Relaxed structures: ScNiSb

Films of ScNiSb with (110) faces were cut to different thicknesses. Each has the bulk's composition, and bare surfaces. Indices refer to the conventional cell of the ordered crystal (F-43m). The in-plane lattice was held at the bulk's, and all atoms relaxed.

The (110) surface of ScNiSb (F-43m), 6.4 Å film, relaxed in PBEsol:
9
Lattice="6.0314 0 0 0 4.2648 0 0 0 17.2648" pbc="T T F"
Sb 3.028 2.132 6.362
Sc 0.013 2.132 6.55
Ni 1.525 0 6.664
Sc 2.966 0 8.632
Sb 5.961 0 8.632
Ni 4.556 2.132 8.632
Ni 1.525 0 10.6
Sc 0.013 2.132 10.715
Sb 3.028 2.132 10.903

The (110) surface of ScNiSb (F-43m), 10.7 Å film, relaxed in PBEsol:
15
Lattice="6.0314 0 0 0 4.2648 0 0 0 21.5297" pbc="T T F"
Sb 3.048 2.132 6.374
Sc 0.033 2.132 6.567
Ni 1.547 0 6.674
Sc 2.981 0 8.612
Sb 5.984 0 8.637
Ni 4.538 2.132 8.631
Ni 1.469 0 10.765
Sb 2.999 2.132 10.765
Sc 6.015 2.132 10.765
Sc 2.981 0 12.917
Sb 5.984 0 12.893
Ni 4.538 2.132 12.899
Ni 1.547 0 14.855
Sc 0.033 2.132 14.963
Sb 3.048 2.132 15.155

The (110) surface of ScNiSb (F-43m), 14.9 Å film, relaxed in PBEsol:
21
Lattice="6.0314 0 0 0 4.2648 0 0 0 25.7945" pbc="T T F"
Sb 3.056 2.132 6.381
Sc 0.049 2.132 6.578
Ni 1.56 0 6.678
Sc 2.991 0 8.614
Sb 5.993 0 8.641
Ni 4.547 2.132 8.639
Ni 1.479 0 10.772
Sb 2.997 2.132 10.761
Sc 6.016 2.132 10.768
Sc 2.987 0 12.897
Sb 6.001 0 12.897
Ni 4.503 2.132 12.897
Ni 1.479 0 15.022
Sb 2.997 2.132 15.034
Sc 6.016 2.132 15.026
Sc 2.991 0 17.181
Sb 5.993 0 17.153
Ni 4.547 2.132 17.156
Ni 1.56 0 19.117
Sc 0.049 2.132 19.216
Sb 3.056 2.132 19.413

The (110) surface of ScNiSb (F-43m), 19.2 Å film, relaxed in PBEsol:
27
Lattice="6.0314 0 0 0 4.2648 0 0 0 30.0593" pbc="T T F"
Sb 3.062 2.132 6.384
Sc 0.055 2.132 6.579
Ni 1.566 0 6.679
Sc 2.998 0 8.615
Sb 5.999 0 8.642
Ni 4.553 2.132 8.64
Ni 1.486 0 10.774
Sb 3.003 2.132 10.762
Sc 6.022 2.132 10.769
Sc 2.993 0 12.896
Sb 6.008 0 12.899
Ni 4.505 2.132 12.902
Ni 1.485 0 15.03
Sb 2.994 2.132 15.03
Sc 6.011 2.132 15.03
Sc 2.993 0 17.163
Sb 6.008 0 17.16
Ni 4.505 2.132 17.158
Ni 1.486 0 19.285
Sb 3.003 2.132 19.298
Sc 6.022 2.132 19.291
Sc 2.998 0 21.444
Sb 5.999 0 21.417
Ni 4.553 2.132 21.419
Ni 1.566 0 23.38
Sc 0.055 2.132 23.481
Sb 3.062 2.132 23.676
